Trigonal Sr3GeN3 from first principles

This crystal was modelled from Ca3GeN3 (R-3) by replacing Ca by Sr.

How was it computed?
Structure relaxed by r2SCAN in our DFT code. Relaxed separately: the hybrid HSE06 (our DFT code).

Computing times, on virtual CPUs of a shared AMD EPYC server
Method | k-points | One run
r2SCAN (our DFT code) | 4×4×4 | 43 s on 1 CPU
r2SCAN+SOC (our DFT code) | 4×4×4 | 52 s on 2 CPUs
HLE17 (VASP) | 4×4×4 | not given
M11 (VASP) | 3×3×3 | not given
HSE06 (our DFT code) | 3×3×3 | 40 s on 2 CPUs
One run is the wall time to compute the 14-atom cell from scratch, at fixed geometry with those k-points, plus any analysis of its bands, orbitals and charges, which differs between methods. Semilocal runs correct the energies, forces and stresses of HSE06 (our DFT code) for a coarse k-mesh, and a single run's time leaves them out.

For the thermal conductivity, force constants were fitted to randomly displaced supercells, with k-meshes of their own, for the phonons' Boltzmann equation with three-phonon, four-phonon and isotope scattering. The crystal is perfect, ordered and at its 0 K volume, and conduction and scattering by electrons are left out. With r2SCAN or PBEsol, half of about 90 measured crystals came within a fifth and nine in ten within a factor of 2, not counting the softest and most anharmonic, for which no value is given. Heat that tunnels between modes is added, by Wigner's formula. A learned potential lacks long-range dipole forces, and is typically 10 to 25% from DFT. The HSE06 k-mesh is coarse, which can put its gap about 0.05 eV off.

Where are the atoms?
The crystal is trigonal (R-3). Its primitive cell in fractional coordinates:
a, b, c = 6.472, 6.472, 6.472 Å; α, β, γ = 96.76°, 96.76°, 96.76°
N 0.7335 0.8569 0.4876
N 0.2665 0.1431 0.5124
N 0.4876 0.7335 0.8569
N 0.5124 0.2665 0.1431
N 0.8569 0.4876 0.7335
N 0.1431 0.5124 0.2665
Sr 0.2226 0.4019 0.8921
Sr 0.7774 0.5981 0.1079
Sr 0.8921 0.2226 0.4019
Sr 0.1079 0.7774 0.5981
Sr 0.4019 0.8921 0.2226
Sr 0.5981 0.1079 0.7774
Ge 0.3697 0.3697 0.3697
Ge 0.6303 0.6303 0.6303

What does the calculation predict?
Band gap (eV): r2SCAN gives 0.42, HSE06 gives 0.81
Formation energy (eV/atom): r2SCAN gives −0.806, HSE06 gives −0.629
Volume per atom (Å³): r2SCAN gives 18.92, HSE06 gives 18.85
Mean lattice thermal conductivity at 300 K (W/(m K)): r2SCAN gives 4.87

In r2SCAN the gap is indirect; the valence edge is mainly N p. M11 typically makes a semiconductor's gap 4.2 eV too wide. The hybrid M11 in the program VASP disagrees on the band gap, giving 4.44 eV. Local-orbital optB88-vdW in the program SIESTA disagrees on the formation energy, giving −1.098 eV/atom.

What has been measured?
The measured lattice constant a is 9.6655 Å (quoted by Wikipedia (n.d.), quoting Link et al., 2021), while r2SCAN gives 9.676 Å.

What is known of its stability?
At 0 K, r2SCAN finds no imaginary vibration at the zone centre.